Relaxed structures: TiSnS4

Biaxial strain was applied to a sheet of TiSnS4 in its plane. Positive strain is tensile. Only the atoms relaxed in the strained cells.

A sheet of TiSnS4, -2% biaxial strain in its plane, relaxed in PBE (GPAW):
6
Lattice="3.4853 0 0 0 6.1648 0 0 0 15.8644" pbc="T T F"
S 1.743 0.916 6.491
S 0 4.169 6.451
Ti 0 0 7.932
Sn 1.743 3.082 7.932
S 0 1.996 9.413
S 1.743 5.248 9.373

A sheet of TiSnS4, -1% biaxial strain in its plane, relaxed in PBE (GPAW):
6
Lattice="3.5209 0 0 0 6.2277 0 0 0 15.8644" pbc="T T F"
S 1.76 0.925 6.506
S 0 4.211 6.466
Ti 0 0 7.932
Sn 1.76 3.114 7.932
S 0 2.017 9.398
S 1.76 5.303 9.358

A sheet of TiSnS4, +1% biaxial strain in its plane, relaxed in PBE (GPAW):
6
Lattice="3.592 0 0 0 6.3535 0 0 0 15.8644" pbc="T T F"
S 1.796 0.943 6.538
S 0 4.295 6.497
Ti 0 0 7.932
Sn 1.796 3.177 7.932
S 1.796 5.41 9.326
S 0 2.058 9.368

A sheet of TiSnS4, +2% biaxial strain in its plane, relaxed in PBE (GPAW):
6
Lattice="3.6276 0 0 0 6.4164 0 0 0 15.8644" pbc="T T F"
S 0 4.337 6.512
S 1.814 0.953 6.554
Ti 0 0 7.932
Sn 1.814 3.208 7.932
S 1.814 5.464 9.31
S 0 2.079 9.352
